Crystal record: Tm9V4Ru (P63/mmc)

The starting structure is that of Hf9W4Ni (P63/mmc), with Hf replaced by Tm, W replaced by V, and Ni replaced by Ru.

VASP relaxed the atoms and the lattice in PBE, with PBE PAW potentials (V_pv, Ru_pv, Tm_3), a 520 eV cutoff, Gaussian smearing of 0.1 eV and 4×4×3 k-points along the computed cell's own vectors. The spins are collinear and spin–orbit coupling is left out, so no moment has an orbital part. An atom's moment is the part within a sphere round it, so the atoms' moments needn't add up to the cell's. In a test, such moments on V to Ni lay typically 0.2 to 0.4 μB from measured ordered moments. In a test, a search of spin orders like the one below ended with antiparallel spins for three in four known antiferromagnets, and with parallel ones for seven in eight ferromagnets.

Computing times, on virtual CPUs of a shared server
Method | k-points | Work | Runs | Total CPU time
PBE (VASP) | 4×4×3 | 1 cell of 28 atoms, relaxed | 3 | 4.6 h
A total includes any relaxation, mostly from another method's geometry, and further runs for band edges, spin states, other properties or references, whose cells and meshes can differ.

The 4f electrons of Tm are frozen in the core, as in Tm³⁺, so no computed moment includes theirs. By Hund's rules the free ion has 7 μB, from spin and orbit together, and a crystal's field can lower that. The PBE formation energy is against the pure elements, each relaxed by the same method, and has no fitted corrections. In a test on known compounds, such values lay typically 0.05 eV per atom from measured enthalpies, and over 0.18 in one case of ten.

Net spin moment of the 28-atom cell, without the 4f electrons of Tm: PBE gives 3.75 μB
Formation energy: PBE gives 0.075 eV/atom
Volume: PBE gives 23.98 Å³ per atom

In PBE the state given has antiparallel spins that don't cancel, and no gap or one of under 0.1 eV. Its spins started with sizes of 2.5 μB on V. The crystal was first relaxed from a start with parallel spins, and one other pattern of signs was then tried at that geometry. The first state is the one given. The other had antiparallel spins that cancel, and lay 12 meV per atom of V above it. An order that wasn't tried may lie lower. The relaxation kept the symmetry of the atoms and their starting spins. Any distortions of under 0.02 Å were then averaged out.

As the formation energy is positive, the crystal is unstable against its elements in this method.

The crystal is hexagonal, P63/mmc (No. 194), with a = 8.994 Å, c = 9.584 Å. These and the sites are of the conventional cell, and the computed one has 28 atoms.

Element | Site | Position | Spin moment in PBE, without the 4f electrons of Tm (μB)
V | 6h | 0.1739, 0.0869, 1/4 | −0.16
V | 2a | 0, 0, 0 | 1.58
Ru | 2c | 1/3, 2/3, 1/4 | −0.01
Tm | 12k | 0.2028, 0.4056, 0.0566 | 0.02
Tm | 6h | 0.5408, 0.0816, 1/4 | 0.09